Relaxed structures: Mo2CoNiP2

Hydrostatic pressure was applied to Mo2CoNiP2. The atoms and the lattice relaxed at each pressure.

Mo2CoNiP2 (P-62m), at 1.5 GPa, relaxed in PBE (VASP):
{"group": "P-62m", "cell": {"a": 5.797, "c": 7.545}, "sites": [["Co", "3g", 0, 0.2568, 0.5], ["Mo", "6i", 0, 0.5879, 0.2507], ["Ni", "3f", 0, 0.2512, 0], ["P", "2c", "1/3", "2/3", 0], ["P", "2d", "1/3", "2/3", 0.5], ["P", "2e", 0, 0, 0.2568]]}

Mo2CoNiP2 (P-62m), at 3 GPa, relaxed in PBE (VASP):
{"group": "P-62m", "cell": {"a": 5.787, "c": 7.527}, "sites": [["Co", "3g", 0, 0.2566, 0.5], ["Mo", "6i", 0, 0.5877, 0.2507], ["Ni", "3f", 0, 0.251, 0], ["P", "2c", "1/3", "2/3", 0], ["P", "2d", "1/3", "2/3", 0.5], ["P", "2e", 0, 0, 0.2567]]}

Mo2CoNiP2 (P-62m), at 4.5 GPa, relaxed in PBE (VASP):
{"group": "P-62m", "cell": {"a": 5.777, "c": 7.511}, "sites": [["Co", "3g", 0, 0.2563, 0.5], ["Mo", "6i", 0, 0.5875, 0.2507], ["Ni", "3f", 0, 0.2508, 0], ["P", "2c", "1/3", "2/3", 0], ["P", "2d", "1/3", "2/3", 0.5], ["P", "2e", 0, 0, 0.2566]]}

Mo2CoNiP2 (P-62m), at 6 GPa, relaxed in PBE (VASP):
{"group": "P-62m", "cell": {"a": 5.767, "c": 7.494}, "sites": [["Co", "3g", 0, 0.2561, 0.5], ["Mo", "6i", 0, 0.5874, 0.2506], ["Ni", "3f", 0, 0.2506, 0], ["P", "2c", "1/3", "2/3", 0], ["P", "2d", "1/3", "2/3", 0.5], ["P", "2e", 0, 0, 0.2565]]}
